Relaxed structures: Sc2Zn3Si

In Sc2Zn3Si, a fraction x of the Si atoms was replaced by Ge. Every composition used one cell of 12 atoms with 2 of these sites, and the atoms and the lattice relaxed.

Sc2Zn3Si (Fmmm), relaxed in PBEsol (our DFT code):
{"group": "Fmmm", "cell": {"a": 6.388, "b": 8.423, "c": 14.566}, "sites": [["Sc", "8f", 0.25, 0.25, 0.25], ["Sc", "8g", 0.2472, 0, 0], ["Si", "8i", 0, 0, 0.3337], ["Zn", "8i", 0, 0, 0.1667], ["Zn", "16m", 0, 0.2482, 0.4169]]}

Sc2Zn3Si (Fmmm), relaxed in LDA (VASP):
{"group": "Fmmm", "cell": {"a": 6.318, "b": 8.336, "c": 14.414}, "sites": [["Sc", "8f", 0.25, 0.25, 0.25], ["Sc", "8g", 0.2465, 0, 0], ["Si", "8i", 0, 0, 0.3337], ["Zn", "8i", 0, 0, 0.1665], ["Zn", "16m", 0, 0.2483, 0.4169]]}

Sc2Zn3Si (Fmmm), relaxed in vdW-DF3-opt2 (Quantum ESPRESSO):
{"group": "Fmmm", "cell": {"a": 6.414, "b": 8.448, "c": 14.608}, "sites": [["Sc", "8f", 0.25, 0.25, 0.25], ["Sc", "8g", 0.247, 0, 0], ["Si", "8i", 0, 0, 0.3337], ["Zn", "8i", 0, 0, 0.1665], ["Zn", "16m", 0, 0.2484, 0.417]]}

Sc2Zn3Si (Fmmm), relaxed in HSE06 (our DFT code):
{"group": "Fmmm", "cell": {"a": 6.492, "b": 8.538, "c": 14.766}, "sites": [["Sc", "8f", 0.25, 0.25, 0.25], ["Sc", "8g", 0.2484, 0, 0], ["Si", "8i", 0, 0, 0.3334], ["Zn", "8i", 0, 0, 0.1666], ["Zn", "16m", 0, 0.2477, 0.4169]]}

Sc2Zn3Si (Fmmm), relaxed in vdW-DF-C09 (SIESTA):
{"group": "Fmmm", "cell": {"a": 6.357, "b": 8.433, "c": 14.579}, "sites": [["Sc", "8f", 0.25, 0.25, 0.25], ["Sc", "8g", 0.247, 0, 0], ["Si", "8i", 0, 0, 0.334], ["Zn", "8i", 0, 0, 0.1662], ["Zn", "16m", 0, 0.2493, 0.4172]]}

Sc4Zn6SiGe (Fmm2), relaxed in PBEsol (our DFT code):
{"group": "Fmm2", "cell": {"a": 6.395, "b": 8.464, "c": 14.633}, "sites": [["Ge", "4a", 0, 0, 0.6663], ["Sc", "8b", 0.25, 0.25, 0.251], ["Sc", "8d", 0.2473, 0, 0.9989], ["Si", "4a", 0, 0, 0.3337], ["Zn", "4a", 0, 0, 0.1671], ["Zn", "4a", 0, 0, 0.8355], ["Zn", "8c", 0, 0.2476, 0.4168], ["Zn", "8c", 0, 0.2484, 0.0821]]}

Sc4Zn6SiGe (Fmm2), relaxed in LDA (VASP):
{"group": "Fmm2", "cell": {"a": 6.324, "b": 8.376, "c": 14.481}, "sites": [["Ge", "4a", 0, 0, 0.6663], ["Sc", "8b", 0.25, 0.25, 0.2509], ["Sc", "8d", 0.2467, 0, 0.9989], ["Si", "4a", 0, 0, 0.3337], ["Zn", "4a", 0, 0, 0.167], ["Zn", "4a", 0, 0, 0.8357], ["Zn", "8c", 0, 0.2476, 0.4168], ["Zn", "8c", 0, 0.2481, 0.082]]}

Sc4Zn6SiGe (Fmm2), relaxed in vdW-DF3-opt2 (Quantum ESPRESSO):
{"group": "Fmm2", "cell": {"a": 6.417, "b": 8.488, "c": 14.672}, "sites": [["Ge", "4a", 0, 0, 0.6662], ["Sc", "8b", 0.25, 0.25, 0.2509], ["Sc", "8d", 0.2473, 0, 0.999], ["Si", "4a", 0, 0, 0.3337], ["Zn", "4a", 0, 0, 0.167], ["Zn", "4a", 0, 0, 0.8357], ["Zn", "8c", 0, 0.2477, 0.4168], ["Zn", "8c", 0, 0.2481, 0.082]]}

Sc4Zn6SiGe (Fmm2), relaxed in HSE06 (our DFT code):
{"group": "Fmm2", "cell": {"a": 6.499, "b": 8.582, "c": 14.836}, "sites": [["Ge", "4a", 0, 0, 0.6665], ["Sc", "8b", 0.25, 0.25, 0.2512], ["Sc", "8d", 0.2484, 0, 0.9986], ["Si", "4a", 0, 0, 0.3335], ["Zn", "4a", 0, 0, 0.167], ["Zn", "4a", 0, 0, 0.8354], ["Zn", "8c", 0, 0.2472, 0.4169], ["Zn", "8c", 0, 0.249, 0.0821]]}

Sc4Zn6SiGe (Fmm2), relaxed in vdW-DF-C09 (SIESTA):
{"group": "Fmm2", "cell": {"a": 6.368, "b": 8.474, "c": 14.644}, "sites": [["Ge", "4a", 0, 0, 0.666], ["Sc", "8b", 0.25, 0.25, 0.251], ["Sc", "8d", 0.2471, 0, 0.9988], ["Si", "4a", 0, 0, 0.3339], ["Zn", "4a", 0, 0, 0.1667], ["Zn", "4a", 0, 0, 0.836], ["Zn", "8c", 0, 0.2472, 0.0817], ["Zn", "8c", 0, 0.2485, 0.4172]]}

Sc2Zn3Ge (Fmmm), unstable to distortion according to a learned potential, relaxed in PBEsol (our DFT code):
{"group": "Fmmm", "cell": {"a": 6.401, "b": 8.507, "c": 14.7}, "sites": [["Ge", "8i", 0, 0, 0.3336], ["Sc", "8f", 0.25, 0.25, 0.25], ["Sc", "8g", 0.2474, 0, 0], ["Zn", "8i", 0, 0, 0.1648], ["Zn", "16m", 0, 0.2491, 0.0822]]}

Sc2Zn3Ge (Fmmm), unstable to distortion according to a learned potential, relaxed in vdW-DF3-opt2 (Quantum ESPRESSO):
{"group": "Fmmm", "cell": {"a": 6.42, "b": 8.53, "c": 14.735}, "sites": [["Ge", "8i", 0, 0, 0.3337], ["Sc", "8f", 0.25, 0.25, 0.25], ["Sc", "8g", 0.2475, 0, 0], ["Zn", "8i", 0, 0, 0.1646], ["Zn", "16m", 0, 0.2489, 0.0821]]}

Sc2Zn3Ge (Fmmm), unstable to distortion according to a learned potential, relaxed in HSE06 (our DFT code):
{"group": "Fmmm", "cell": {"a": 6.504, "b": 8.631, "c": 14.905}, "sites": [["Ge", "8i", 0, 0, 0.3335], ["Sc", "8f", 0.25, 0.25, 0.25], ["Sc", "8g", 0.2484, 0, 0], ["Zn", "8i", 0, 0, 0.1648], ["Zn", "16m", 0, 0.2496, 0.0822]]}

Sc2Zn3Ge (Fmmm), unstable to distortion according to a learned potential, relaxed in vdW-DF-C09 (SIESTA):
{"group": "Fmmm", "cell": {"a": 6.377, "b": 8.52, "c": 14.708}, "sites": [["Ge", "8i", 0, 0, 0.334], ["Sc", "8f", 0.25, 0.25, 0.25], ["Sc", "8g", 0.2472, 0, 0], ["Zn", "8i", 0, 0, 0.1644], ["Zn", "16m", 0, 0.2479, 0.0817]]}
